Relaxed structures from a DFT study of As on O's site in BaTiO3 (P4mm)

They can include metastable forms and reference structures, such as a clean host or a free molecule. Learned potentials proposed many of the starting structures, and made any amorphous part.

A periodic cell (AsBa12O35Ti12, charge +4, atomic moments summing to 0.7 μB), relaxed in r2SCAN:
60
Lattice="-3.972 -7.944 -4.1134 3.972 -7.944 4.1134 -7.944 3.972 4.1134" pbc="T T T"
As -2.506 -7.905 -2.545
Ti -5.912 -6.053 -2.142
O -5.911 -7.939 -2.014
O -7.948 -5.964 -1.998
O -3.95 -9.96 -1.905
O -3.908 -5.971 -1.891
Ti -1.839 -10.238 -1.762
Ti -1.839 -5.63 -1.759
Ba -7.769 -3.991 -0.098
O -5.969 -9.912 0.049
Ba -7.913 -7.918 -0.048
O -1.974 -13.897 0.138
O -1.949 -9.958 0.074
Ba -4.032 -7.937 0.145
O -1.929 -5.889 0.078
Ba -3.991 -3.93 0.052
O -1.977 -1.997 0.111
O -5.947 -1.936 0.065
O -5.965 -6.007 0.169
O -9.993 -2.553 0.503
O -9.99 -5.367 0.551
Ti -6.008 -9.956 1.834
Ti -1.971 -5.964 2.043
Ti -5.932 -5.913 2.002
Ti -1.884 -1.999 1.961
Ti -5.887 -1.898 1.979
O -1.91 -11.875 2.11
O -3.932 -9.957 2.097
Ti -2.003 -9.989 2.076
O 0.034 -9.932 2.064
O -1.952 -7.89 2.062
O -3.954 -5.963 2.098
O 0.03 -5.912 2.06
O -5.99 -3.994 2.089
O -1.969 -3.957 2.099
O -4.016 -1.957 2.093
O -5.952 0.042 2.127
O -5.942 -8.069 2.186
O -7.953 -6.027 2.188
O -7.963 -1.923 2.155
Ba -3.978 -3.956 3.995
Ba -3.956 -7.958 4.066
Ba 0.013 -7.954 4.092
O -1.956 -5.968 4.103
Ba -7.952 -3.967 4.091
Ba 0.014 -4.013 4.143
O -5.982 -1.945 4.141
Ba -7.852 0.171 4.139
Ba -7.865 -8.117 4.162
O -5.968 -5.987 4.16
Ti -1.989 -5.913 5.918
Ti -6.023 -2.022 5.947
Ti -6.042 -5.918 5.965
O -6.064 -3.96 6.034
O -3.925 -5.966 6.126
O -3.978 -2.008 6.138
O -5.925 -7.855 6.184
O -1.98 -4 6.155
O -5.916 -0.069 6.186
Ba -4.288 -3.993 7.774

A periodic cell (AsBa12O35Ti12, charge +5), relaxed in r2SCAN:
60
Lattice="-3.972 -7.944 -4.1134 3.972 -7.944 4.1134 -7.944 3.972 4.1134" pbc="T T T"
O -3.706 -5.937 -2.665
Ti -6.083 -5.942 -2.256
O -1.992 -11.875 -2.062
O -5.905 -7.96 -2.063
O -3.953 -9.941 -2.045
O -1.964 -7.949 -1.991
O -7.93 -5.991 -2.02
Ti -1.775 -6.129 -1.714
Ba -4.013 -3.976 -0.052
Ba -0.093 -0.178 -0.056
Ba -0.413 -11.527 -0.009
Ba -7.93 -7.912 0
Ba -4.001 -7.937 -0.019
O -9.924 -5.931 0.041
Ba -7.887 -4.013 -0.021
O -5.985 -9.886 0.051
Ba 0.045 -7.932 0.091
O -2.028 -5.925 0.055
O -1.987 -2.104 0.056
O -5.956 -1.984 0.133
O -2.114 -9.798 0.204
O -5.899 -6.055 0.226
Ti -5.873 -10.101 1.813
Ti -9.991 -5.939 1.867
Ti -1.998 -1.969 1.907
Ti -2.043 -9.814 2.049
Ti 1.911 -5.9 2.024
Ti -5.861 -1.945 1.975
O -1.978 -12.002 2.143
O 0.032 -9.96 2.118
O -3.999 -9.936 2.135
O 2.024 -7.993 2.101
O -1.944 -7.938 2.133
O -3.923 -6.003 2.144
O 0.056 -5.955 2.063
O -7.934 -5.925 2.077
Ti -6.013 -5.815 2.06
O -5.919 -3.979 2.103
O -1.977 -4.007 2.112
O -3.95 -2.005 2.08
O -5.908 -0.014 2.124
Ti -2.059 -5.887 2.151
O -7.897 -2.032 2.189
O -7.751 -9.938 2.561
O -6.028 -8.267 2.796
Ba -0.007 -3.955 4.049
Ba 0.022 -7.962 4.077
Ba -3.794 -7.879 4.14
Ba -3.994 -3.96 4.105
Ba -7.895 -0.002 4.122
As -6.435 -9.463 4.203
O -5.974 -5.893 4.186
O -1.935 -5.947 4.173
O 1.891 -5.927 4.153
O -5.835 -1.987 4.305
O -5.958 -8.271 5.616
Ti -5.988 -5.863 6.019
Ti -2.008 -5.994 6.093
O -3.951 -6.042 6.17
O -1.962 -4.01 6.173

A periodic cell (AsBa26O77Ti26, charge -1), relaxed in r2SCAN:
130
Lattice="11.9159 3.972 0 0 11.9159 -4.1134 3.972 0 12.3402" pbc="T T T"
Ti 9.909 9.945 -2.165
Ti 5.956 9.92 -2.123
Ti 1.965 9.955 -2.115
Ti 9.884 13.887 -2.122
O 1.984 7.934 -1.996
O 5.967 7.933 -1.993
O 3.987 9.915 -1.993
O 7.949 9.924 -1.992
O 11.905 9.937 -2.019
O 5.961 11.898 -1.991
O 9.916 11.905 -1.991
O 7.948 13.895 -1.984
O 11.903 13.887 -1.994
O 1.982 11.859 -1.829
As 1.987 1.984 0.029
Ba 7.932 3.965 -0.014
Ba 4.07 4.071 -0.029
Ba 3.957 7.925 -0.02
Ba 7.95 7.928 -0.016
Ba 11.816 8.043 -0.035
Ba 3.988 11.884 0.032
Ba 7.926 11.917 -0.012
Ba 11.922 11.9 -0.024
O 5.904 1.988 0.145
O 1.983 5.901 0.134
O 5.988 5.981 0.126
O 9.974 5.952 0.122
O 1.983 9.888 0.136
O 5.963 9.902 0.112
O 9.898 9.955 0.123
O 9.931 13.888 0.115
Ti 5.901 1.991 2.017
Ti 1.985 5.907 1.99
Ti 9.963 5.949 1.986
Ti 5.982 5.97 1.984
Ti 1.971 9.885 1.972
Ti 5.954 9.914 1.971
Ti 9.914 9.931 1.969
Ti 9.916 13.89 1.972
O 5.963 3.983 2.12
O 9.916 3.963 2.118
O 3.979 5.963 2.116
O 7.941 5.96 2.122
O 1.98 7.943 2.128
O 5.963 7.942 2.113
O 9.92 7.954 2.11
O 3.974 9.915 2.109
O 7.941 9.927 2.115
O 11.899 9.935 2.113
O 5.956 11.896 2.086
O 9.923 11.916 2.117
O 7.962 13.9 2.093
O 11.916 13.892 2.107
Ti 1.975 1.973 2.281
O 4.013 1.983 2.278
O 1.981 4.021 2.28
O 11.856 5.954 2.27
Ba 11.886 3.939 4.143
Ba 3.993 3.998 4.144
Ba 7.932 3.97 4.1
Ba 3.966 7.938 4.09
Ba 7.941 7.942 4.095
Ba 11.89 7.963 4.136
Ba 3.955 11.888 4.062
Ba 7.943 11.905 4.064
Ba 11.904 11.91 4.087
O 5.979 1.987 4.227
O 5.959 5.978 4.229
O 5.954 9.889 4.185
O 9.925 9.931 4.229
O 9.968 13.899 4.19
O 13.889 13.889 4.225
O 1.966 1.988 4.297
O 9.895 5.961 4.251
O 13.891 9.961 4.256
Ti 5.94 9.96 6.036
O 5.953 11.882 6.046
Ti 9.88 13.904 6.043
Ti 5.954 1.988 6.104
Ti 5.957 5.987 6.087
Ti 9.919 5.959 6.085
Ti 9.922 9.928 6.071
Ti 13.888 9.941 6.088
Ti 13.861 13.885 6.065
O 3.954 1.987 6.215
O 5.956 3.992 6.203
O 9.924 3.973 6.225
O 13.89 3.967 6.24
Ti 13.89 5.944 6.164
O 3.963 5.977 6.228
O 7.937 5.973 6.235
O 11.894 5.962 6.234
O 5.955 7.953 6.219
O 9.924 7.954 6.23
O 13.888 7.956 6.243
O 3.966 9.921 6.21
O 7.945 9.927 6.215
O 11.905 9.939 6.23
O 9.935 11.914 6.22
O 13.89 11.925 6.237
O 11.925 13.902 6.223
O 5.962 1.984 8.135
Ba 3.959 4.001 8.177
Ba 7.946 3.989 8.174
Ba 11.901 3.961 8.206
Ba 3.973 7.964 8.211
Ba 7.924 7.962 8.212
Ba 11.905 7.954 8.211
Ba 8.034 11.817 8.21
Ba 11.887 11.937 8.213
Ba 15.783 15.778 8.203
O 5.952 6.008 8.299
O 9.927 5.969 8.335
O 13.855 5.956 8.29
O 13.884 9.951 8.336
O 9.952 9.902 8.361
O 5.954 9.979 8.365
O 13.864 13.875 8.361
Ti 5.932 1.996 10.036
O 3.932 1.987 10.148
O 7.986 1.989 10.164
O 5.953 4.008 10.157
Ti 5.955 5.951 10.15
Ti 9.941 5.971 10.175
Ti 13.913 5.954 10.16
O 9.943 3.976 10.326
O 13.888 3.976 10.323
O 7.949 5.964 10.322
O 11.914 5.957 10.328
O 13.889 7.943 10.32

A periodic cell (AsBa26O77Ti26, charge +1), relaxed in r2SCAN:
130
Lattice="11.9159 3.972 0 0 11.9159 -4.1134 3.972 0 12.3402" pbc="T T T"
Ti 9.897 9.933 -2.191
Ti 1.999 9.898 -2.117
Ti 5.955 9.933 -2.138
Ti 9.935 13.862 -2.131
O 5.956 7.926 -2.001
O 1.984 7.959 -1.998
O 3.996 9.904 -1.987
O 7.944 9.937 -2.008
O 11.894 9.974 -2.044
O 5.978 11.899 -1.989
O 9.914 11.938 -1.999
O 7.959 13.923 -1.976
O 11.912 13.908 -1.995
O 2.083 11.861 -1.756
Ba 11.758 8.111 -0.083
Ba 7.916 3.961 -0.045
Ba 4.032 4.05 -0.004
O 9.9 5.955 0.042
Ba 3.955 7.916 -0.018
Ba 7.915 7.95 -0.043
Ba 7.941 11.91 -0.005
Ba 11.919 11.895 -0.019
O 1.977 5.905 0.127
O 5.972 5.965 0.127
O 5.973 9.897 0.137
O 9.886 9.968 0.133
Ba 4.061 11.829 0.101
O 9.931 13.893 0.118
As 1.797 2.022 0.182
O 5.935 1.982 0.152
O 1.983 9.883 0.155
O 12.331 5.966 1.563
Ti 9.803 5.952 1.905
Ti 6.019 1.994 2.002
Ti 1.942 5.866 2
Ti 5.892 5.973 1.98
Ti 1.978 9.832 1.99
Ti 5.956 9.913 1.999
Ti 9.889 9.958 1.983
Ti 9.931 13.911 1.962
O 5.979 3.977 2.123
O 9.991 4.019 2.097
O 4.016 5.99 2.113
O 7.987 5.954 2.084
O 5.994 7.931 2.122
O 9.989 7.897 2.091
O 1.983 7.961 2.135
O 3.983 9.911 2.128
O 7.973 9.904 2.135
O 11.919 9.927 2.114
O 5.975 11.881 2.119
O 9.929 11.908 2.126
O 7.952 13.896 2.11
O 11.9 13.901 2.119
O 4.067 1.966 2.287
O 2.079 4.056 2.304
Ti 2.227 1.844 2.449
Ba 11.909 3.918 4.136
Ba 7.96 3.986 4.101
Ba 3.974 7.927 4.102
Ba 7.961 7.939 4.094
Ba 11.922 7.956 4.101
Ba 3.967 11.881 4.08
Ba 7.943 11.915 4.09
Ba 11.9 11.907 4.094
O 5.993 1.981 4.245
Ba 4.03 4.015 4.181
O 5.979 5.965 4.222
O 10.009 5.953 4.172
O 5.965 9.88 4.194
O 9.924 9.927 4.221
O 13.891 9.976 4.246
O 13.871 13.894 4.211
O 1.903 2.009 4.295
O 9.877 13.9 4.254
Ti 9.974 5.974 6.049
Ti 5.983 9.972 6.037
Ti 13.905 13.84 6.047
Ti 6.006 2.016 6.097
Ti 5.996 6.015 6.085
Ti 9.944 9.932 6.066
Ti 13.907 9.895 6.079
O 5.905 11.856 6.084
Ti 9.944 13.909 6.091
O 3.931 1.987 6.209
O 5.963 3.957 6.222
O 9.924 3.96 6.209
O 13.887 3.999 6.238
Ti 13.929 5.887 6.249
O 3.961 5.977 6.218
O 7.95 5.954 6.191
O 11.876 5.958 6.24
O 5.958 7.927 6.221
O 9.917 7.936 6.202
O 13.876 7.993 6.232
O 3.93 9.893 6.187
O 7.925 9.921 6.216
O 11.88 9.94 6.21
O 9.888 11.912 6.23
O 13.856 11.95 6.229
O 11.854 13.898 6.218
O 5.938 1.976 8.206
Ba 3.955 4.007 8.173
Ba 7.955 4.001 8.186
Ba 11.888 3.957 8.216
Ba 3.977 7.939 8.194
Ba 7.945 7.948 8.197
Ba 11.896 7.946 8.2
Ba 8.007 11.836 8.223
Ba 11.896 11.914 8.2
Ba 15.759 15.727 8.155
O 5.963 6.004 8.301
O 9.911 5.957 8.331
O 13.853 5.963 8.263
O 13.874 9.964 8.316
O 9.933 9.909 8.351
O 5.954 9.975 8.377
O 13.853 13.877 8.36
Ti 5.925 2.023 10.044
O 3.891 1.987 10.195
O 5.903 4.007 10.165
Ti 5.963 5.94 10.153
Ti 13.909 5.93 10.196
Ti 9.94 5.984 10.171
O 9.89 3.949 10.342
O 13.858 3.983 10.303
O 11.881 5.949 10.306
O 7.921 5.956 10.33
O 13.865 7.969 10.291
O 7.8 1.983 10.413

A periodic cell (AsBa26O77Ti26, charge +3), relaxed in r2SCAN:
130
Lattice="11.9159 3.972 0 0 11.9159 -4.1134 3.972 0 12.3402" pbc="T T T"
Ti 9.827 9.992 -2.272
Ti 5.922 9.927 -2.186
Ti 9.933 13.901 -2.169
Ti 1.974 9.813 -2.146
O 1.988 7.934 -1.998
O 5.965 7.944 -2.019
O 3.994 9.896 -1.999
O 7.928 9.955 -2.048
O 5.985 11.905 -2
O 9.893 11.946 -2.042
O 7.957 13.924 -2
O 11.915 13.898 -2.007
O 2.081 11.782 -1.834
Ba 11.562 8.272 -0.21
Ba 7.92 3.974 -0.052
Ba 4.067 4.05 -0.066
Ba 3.97 7.935 -0.024
Ba 7.884 7.958 -0.047
Ba 7.924 11.914 -0.011
Ba 11.863 11.938 -0.034
O 5.933 1.988 0.145
O 1.951 5.955 0.093
O 5.949 5.963 0.134
O 9.916 5.98 0.054
O 9.912 13.895 0.126
O 1.978 9.888 0.157
O 5.975 9.896 0.172
O 9.8 10.031 0.172
Ba 4.109 11.762 0.155
As 1.506 2.474 0.681
O 2.015 3.759 1.888
O 12.135 5.915 1.874
Ti 1.917 6.046 1.926
Ti 9.811 5.971 1.909
Ti 6.049 1.963 1.979
Ti 5.88 5.937 1.982
Ti 1.95 9.949 1.986
Ti 5.954 9.879 2.026
Ti 9.847 9.965 2.021
Ti 9.888 13.901 1.973
O 5.955 3.973 2.124
O 9.967 4.001 2.087
O 3.958 5.915 2.1
O 7.971 5.953 2.081
O 1.966 7.899 2.109
O 5.954 7.922 2.147
O 9.944 7.925 2.088
O 3.966 9.896 2.147
O 11.921 9.903 2.092
O 5.958 11.904 2.143
O 11.905 13.889 2.118
O 13.895 15.87 2.134
O 7.931 9.909 2.181
O 9.91 11.921 2.156
O 4.082 1.886 2.283
Ti 2.333 1.611 2.606
Ba 11.861 3.917 4.143
Ba 7.947 3.978 4.096
Ba 3.95 7.927 4.1
Ba 7.937 7.923 4.105
Ba 11.902 7.931 4.07
Ba 3.958 11.884 4.115
Ba 7.921 11.916 4.118
Ba 11.88 11.91 4.093
Ba 4.008 3.998 4.15
O 5.955 5.955 4.221
O 9.985 5.951 4.189
O 9.91 9.927 4.212
O 13.886 9.854 4.181
O 9.88 13.909 4.249
O 13.874 13.888 4.21
O 5.977 1.978 4.255
O 5.946 9.94 4.252
O 1.934 2.012 4.357
Ti 13.871 9.904 6.043
Ti 13.864 13.864 6.042
Ti 5.958 1.977 6.083
Ti 5.954 5.947 6.072
Ti 9.936 5.958 6.052
Ti 5.945 9.902 6.086
Ti 9.912 9.922 6.059
Ti 9.894 13.907 6.076
O 3.955 1.976 6.244
O 7.939 1.99 6.239
O 5.945 3.979 6.217
O 9.923 3.97 6.214
O 3.961 5.961 6.196
O 7.947 5.958 6.193
O 9.917 7.946 6.193
O 5.95 7.959 6.221
O 3.95 9.926 6.208
O 7.921 9.944 6.223
O 11.892 9.931 6.181
O 9.892 11.926 6.221
O 13.876 11.914 6.175
O 11.888 13.903 6.213
O 11.902 5.947 6.255
Ti 13.893 5.949 6.281
O 13.887 7.949 6.252
O 5.916 11.991 6.291
Ba 3.943 4.008 8.187
Ba 7.942 3.995 8.184
Ba 11.873 3.954 8.221
Ba 3.951 7.929 8.163
Ba 7.939 7.93 8.179
Ba 11.874 7.952 8.19
Ba 7.954 11.887 8.201
Ba 11.879 11.93 8.152
Ba 15.795 15.781 8.155
O 5.942 1.998 8.287
O 13.883 5.948 8.294
O 5.957 5.964 8.321
O 9.914 5.963 8.325
O 9.904 9.935 8.316
O 13.848 9.976 8.256
O 13.885 13.906 8.329
O 5.949 9.933 8.36
Ti 5.903 2.007 10.073
Ti 5.935 5.927 10.163
Ti 13.862 5.946 10.199
Ti 9.912 5.977 10.154
O 13.823 7.985 10.234
O 15.849 10.004 10.248
O 3.942 2.025 10.311
O 5.917 3.995 10.322
O 9.92 3.979 10.33
O 13.884 3.987 10.309
O 7.937 5.964 10.324
O 11.912 5.957 10.315
O 7.866 2.022 10.408

A periodic cell (AsBa26O77Ti26, atomic moments summing to 0.6 μB), relaxed in r2SCAN:
130
Lattice="11.9159 3.972 0 0 11.9159 -4.1134 3.972 0 12.3402" pbc="T T T"
Ti 9.902 9.944 -2.165
Ti 5.947 9.916 -2.121
Ti 1.959 9.954 -2.111
Ti 9.886 13.88 -2.123
O 1.977 7.933 -1.995
O 5.964 7.931 -1.993
O 3.982 9.912 -1.99
O 7.942 9.924 -1.994
O 11.899 9.938 -2.019
O 5.947 11.905 -1.997
O 9.907 11.907 -1.993
O 7.932 13.899 -1.992
O 11.891 13.885 -1.993
O 1.976 11.854 -1.809
As 1.983 1.981 0.038
Ba 7.922 3.962 -0.016
Ba 4.06 4.088 -0.029
Ba 3.946 7.928 -0.019
Ba 7.935 7.935 -0.018
Ba 11.811 8.052 -0.033
Ba 3.983 11.877 0.033
Ba 7.918 11.914 -0.019
Ba 11.915 11.9 -0.022
O 5.902 1.986 0.133
O 1.976 5.895 0.145
O 5.979 5.976 0.127
O 9.963 5.951 0.116
O 1.972 9.885 0.144
O 5.956 9.903 0.112
O 9.898 9.948 0.123
O 9.919 13.888 0.113
Ti 5.904 1.988 1.995
Ti 1.964 5.91 1.999
Ti 9.918 5.948 1.971
Ti 5.95 5.973 1.983
Ti 1.964 9.882 1.976
Ti 5.946 9.915 1.971
Ti 9.903 9.934 1.971
Ti 9.907 13.889 1.964
O 5.951 3.978 2.114
O 9.924 3.97 2.114
O 3.981 5.963 2.117
O 7.959 5.956 2.113
O 1.972 7.938 2.133
O 5.962 7.935 2.11
O 9.929 7.941 2.107
O 3.967 9.912 2.111
O 7.938 9.92 2.114
O 11.892 9.933 2.117
O 5.951 11.896 2.084
O 9.915 11.913 2.116
O 7.947 13.898 2.083
O 11.902 13.889 2.114
O 3.959 1.984 2.202
O 11.921 5.952 2.203
O 1.976 4.02 2.303
Ti 1.949 1.977 2.365
Ba 11.874 3.93 4.149
Ba 3.99 4.001 4.148
Ba 7.925 3.969 4.093
Ba 3.959 7.936 4.093
Ba 7.936 7.938 4.094
Ba 11.876 7.97 4.146
Ba 3.947 11.879 4.064
Ba 7.94 11.899 4.062
Ba 11.893 11.912 4.092
O 5.946 1.985 4.211
O 5.959 5.974 4.224
O 9.92 5.957 4.241
O 5.949 9.883 4.182
O 9.916 9.929 4.229
O 9.928 13.899 4.214
O 13.879 13.889 4.229
O 1.968 1.983 4.302
O 13.884 9.961 4.26
Ti 5.936 9.956 6.03
O 5.948 11.877 6.035
Ti 5.946 1.987 6.083
Ti 5.948 5.986 6.082
Ti 9.91 5.957 6.081
Ti 9.913 9.925 6.072
Ti 13.88 9.939 6.089
Ti 9.88 13.903 6.06
Ti 13.859 13.878 6.066
O 3.946 1.984 6.22
O 5.952 3.987 6.199
O 9.919 3.969 6.225
O 13.882 3.967 6.246
Ti 13.881 5.942 6.202
O 3.959 5.973 6.224
O 7.941 5.968 6.226
O 11.9 5.958 6.246
O 5.951 7.947 6.215
O 9.92 7.949 6.229
O 13.881 7.949 6.247
O 3.957 9.918 6.21
O 7.939 9.922 6.214
O 11.897 9.938 6.231
O 9.918 11.915 6.225
O 13.88 11.924 6.24
O 11.906 13.902 6.224
O 5.954 1.983 8.136
Ba 3.951 4.007 8.176
Ba 7.943 3.992 8.168
Ba 11.889 3.954 8.213
Ba 3.969 7.96 8.207
Ba 7.918 7.96 8.208
Ba 11.895 7.956 8.214
Ba 8.026 11.796 8.212
Ba 11.884 11.928 8.212
Ba 15.779 15.766 8.204
O 5.95 6.008 8.297
O 9.925 5.966 8.338
O 13.878 5.953 8.307
O 13.88 9.947 8.338
O 9.939 9.903 8.361
O 5.946 9.981 8.37
O 13.861 13.879 8.361
Ti 5.924 1.996 9.998
O 5.949 4.01 10.147
Ti 5.945 5.953 10.145
O 3.967 1.985 10.218
O 7.939 1.989 10.233
Ti 9.923 5.971 10.174
Ti 13.889 5.951 10.182
O 9.929 3.976 10.333
O 13.889 3.977 10.329
O 7.948 5.967 10.323
O 11.924 5.955 10.329
O 13.891 7.937 10.324

A periodic cell (AsBa26O77Ti26, charge +2, atomic moments summing to 0.6 μB), relaxed in r2SCAN:
130
Lattice="11.9159 3.972 0 0 11.9159 -4.1134 3.972 0 12.3402" pbc="T T T"
Ti 9.883 9.938 -2.204
Ti 1.995 9.883 -2.125
Ti 5.946 9.93 -2.147
Ti 9.94 13.86 -2.133
O 5.953 7.932 -2.006
O 1.989 7.957 -2.001
O 3.991 9.915 -1.989
O 7.941 9.94 -2.015
O 11.894 9.97 -2.044
O 5.977 11.905 -1.99
O 9.914 11.934 -2.002
O 7.96 13.925 -1.98
O 11.916 13.911 -1.996
O 2.091 11.905 -1.819
Ba 7.915 3.955 -0.052
Ba 7.907 7.952 -0.05
Ba 11.72 8.136 -0.109
Ba 4.044 4.04 -0.018
O 9.907 5.954 0.031
Ba 3.956 7.919 -0.021
Ba 7.94 11.902 -0.011
Ba 11.916 11.898 -0.022
O 1.978 5.908 0.125
O 5.962 5.961 0.125
O 1.985 9.9 0.14
O 5.973 9.9 0.139
O 9.879 9.962 0.135
Ba 4.061 11.814 0.11
O 9.929 13.891 0.109
As 1.727 2.035 0.234
O 5.933 1.98 0.156
O 12.345 5.967 1.556
Ti 9.79 5.949 1.905
Ti 6.036 1.986 2.001
Ti 1.94 5.864 1.98
Ti 5.881 5.955 1.977
Ti 1.968 9.836 1.981
Ti 5.951 9.89 1.993
Ti 9.884 9.954 1.986
Ti 9.92 13.911 1.953
O 5.98 3.982 2.124
O 9.998 4.021 2.096
O 4.012 5.979 2.111
O 7.984 5.954 2.075
O 1.985 7.947 2.119
O 5.988 7.934 2.129
O 9.994 7.885 2.089
O 3.982 9.905 2.128
O 7.966 9.897 2.135
O 11.93 9.906 2.107
O 5.976 11.893 2.119
O 9.927 11.894 2.121
O 7.956 13.892 2.108
O 11.901 13.893 2.11
O 2.089 4.001 2.236
O 4.081 1.971 2.309
Ti 2.268 1.863 2.505
Ba 11.912 3.917 4.141
Ba 7.961 3.982 4.1
Ba 3.968 7.922 4.102
Ba 7.958 7.93 4.096
Ba 11.921 7.957 4.108
Ba 3.954 11.861 4.087
Ba 7.948 11.897 4.088
Ba 11.898 11.891 4.084
O 6.001 1.982 4.244
Ba 4.033 4.022 4.192
O 5.98 5.968 4.225
O 10.005 5.951 4.174
O 5.966 9.907 4.221
O 9.922 9.918 4.214
O 13.899 9.944 4.232
O 9.884 13.89 4.243
O 13.871 13.879 4.202
O 1.908 2.008 4.308
Ti 9.966 5.968 6.047
Ti 13.872 13.835 6.034
Ti 5.992 1.984 6.081
Ti 5.986 5.973 6.082
Ti 5.962 9.923 6.057
Ti 9.934 9.923 6.061
Ti 13.896 9.893 6.072
Ti 9.923 13.899 6.074
O 3.947 1.981 6.217
O 5.97 3.975 6.22
O 9.923 3.956 6.204
O 13.892 3.992 6.242
O 3.972 5.976 6.219
O 7.951 5.96 6.194
O 11.878 5.955 6.24
O 9.918 7.942 6.2
O 5.967 7.95 6.23
O 13.887 7.976 6.239
O 3.946 9.896 6.189
O 7.928 9.933 6.22
O 11.888 9.934 6.203
O 5.909 11.921 6.166
O 9.895 11.914 6.225
O 13.87 11.932 6.216
O 11.873 13.889 6.21
Ti 13.922 5.895 6.28
Ba 15.729 15.695 8.14
O 5.951 1.98 8.206
Ba 3.952 4.002 8.181
Ba 7.959 3.993 8.186
Ba 11.883 3.951 8.213
Ba 3.976 7.931 8.193
Ba 7.943 7.94 8.197
Ba 11.893 7.947 8.197
Ba 8.009 11.841 8.217
Ba 11.896 11.913 8.187
O 5.966 5.972 8.323
O 9.909 5.956 8.331
O 13.851 5.954 8.26
O 9.925 9.919 8.345
O 13.873 9.963 8.31
O 5.955 9.972 8.376
O 13.857 13.872 8.358
Ti 5.921 1.976 10.013
O 3.891 1.983 10.18
Ti 5.96 5.925 10.167
Ti 13.899 5.929 10.207
Ti 9.937 5.976 10.168
O 9.899 3.95 10.339
O 5.911 3.971 10.255
O 13.859 3.969 10.297
O 11.885 5.949 10.307
O 7.922 5.951 10.334
O 13.859 7.962 10.284
O 7.832 1.983 10.391

A periodic cell (AsBa26O77Ti26, charge +5), relaxed in r2SCAN:
130
Lattice="11.9159 3.972 0 0 11.9159 -4.1134 3.972 0 12.3402" pbc="T T T"
Ti 5.917 9.923 -2.157
Ti 9.831 10.011 -2.213
Ti 1.985 9.826 -2.115
Ti 9.903 13.901 -2.115
O 5.969 7.938 -1.996
O 1.996 7.959 -1.989
O 3.995 9.91 -1.984
O 7.946 9.92 -2.019
O 11.903 9.979 -2.049
O 5.957 11.907 -1.982
O 9.9 11.906 -2
O 7.932 13.899 -1.97
O 11.908 13.894 -1.979
O 2.085 11.877 -1.839
Ba 7.896 3.935 -0.01
Ba 4.073 4.033 -0.03
O 9.83 5.951 0.026
Ba 3.973 7.958 -0.011
Ba 7.87 7.99 0.008
Ba 11.623 8.369 -0.023
Ba 7.913 11.917 0.005
Ba 11.872 11.973 -0.016
O 1.963 6.011 0.109
O 5.953 5.96 0.145
O 1.986 9.916 0.145
Ba 4.084 11.81 0.127
O 9.903 13.896 0.13
O 5.935 1.977 0.158
O 5.968 9.913 0.179
O 9.804 10.028 0.189
As 1.392 2.115 0.339
O 1.881 3.509 1.421
O 12.121 5.763 1.643
Ti 9.78 5.964 1.904
Ti 6.03 1.966 1.994
Ti 5.877 5.94 1.984
Ti 1.945 6.143 1.95
Ti 5.931 9.897 2.028
Ti 1.948 10.021 1.979
Ti 9.894 13.948 1.981
O 5.962 3.97 2.136
O 9.931 3.961 2.098
O 3.926 5.871 2.119
O 7.959 5.943 2.097
O 1.991 7.935 2.123
O 5.939 7.91 2.144
O 9.97 7.856 2.103
O 11.949 9.909 2.148
Ti 9.837 10.025 2.053
O 11.91 13.898 2.109
O 4.01 1.97 2.243
O 3.977 9.921 2.156
O 7.943 9.895 2.185
O 5.968 11.908 2.153
O 9.916 11.904 2.163
Ti 2.251 1.739 2.564
Ba 11.868 3.935 4.14
Ba 7.938 3.981 4.109
Ba 3.975 7.929 4.109
Ba 7.944 7.916 4.103
Ba 11.874 7.964 4.108
Ba 3.973 11.87 4.11
Ba 7.952 11.898 4.097
Ba 11.898 11.92 4.091
Ba 4.04 4.004 4.198
O 10.001 5.94 4.195
O 5.955 5.961 4.243
O 13.905 9.841 4.187
O 5.962 9.919 4.245
O 9.916 9.924 4.219
O 9.921 13.906 4.234
O 13.875 13.897 4.204
O 1.955 2.048 4.279
O 5.961 1.981 4.263
Ti 13.885 9.941 6.049
Ti 13.902 13.87 6.02
Ti 5.96 1.97 6.09
Ti 5.964 5.941 6.087
Ti 9.941 5.986 6.055
Ti 5.987 9.879 6.071
Ti 9.931 9.939 6.072
Ti 9.993 13.912 6.056
O 3.951 1.98 6.245
O 5.951 3.985 6.232
O 9.936 3.963 6.219
O 13.901 3.965 6.235
O 3.965 5.957 6.229
O 7.965 5.96 6.199
O 9.934 7.945 6.192
O 5.962 7.959 6.237
O 3.938 9.881 6.181
O 7.93 9.946 6.227
O 11.907 9.913 6.189
O 9.925 11.917 6.218
O 13.872 11.895 6.168
O 5.923 11.977 6.221
O 11.907 13.911 6.212
O 7.94 1.99 6.254
O 11.935 5.957 6.262
O 13.901 7.93 6.263
Ti 13.914 6.018 6.38
Ba 3.96 4.036 8.226
Ba 7.96 4.014 8.171
Ba 11.886 3.978 8.214
Ba 3.961 7.911 8.194
Ba 7.931 7.938 8.192
Ba 11.869 7.972 8.213
Ba 7.988 11.859 8.223
Ba 11.888 11.919 8.18
Ba 15.731 15.556 8.186
O 5.894 2.009 8.295
O 9.916 5.969 8.34
O 13.962 5.956 8.331
O 9.914 9.928 8.338
O 13.863 9.953 8.307
O 5.967 5.96 8.363
O 5.958 9.947 8.381
O 13.835 13.845 8.373
Ti 6.13 1.958 10.058
Ti 5.908 5.917 10.208
Ti 9.823 5.979 10.169
O 9.932 3.968 10.327
O 13.948 4.008 10.318
O 7.957 5.978 10.346
O 11.906 5.95 10.319
Ti 13.686 5.98 10.34
O 13.909 7.893 10.303
O 7.935 1.982 10.364
O 6.005 3.98 10.358
O 4.391 2.14 11.192
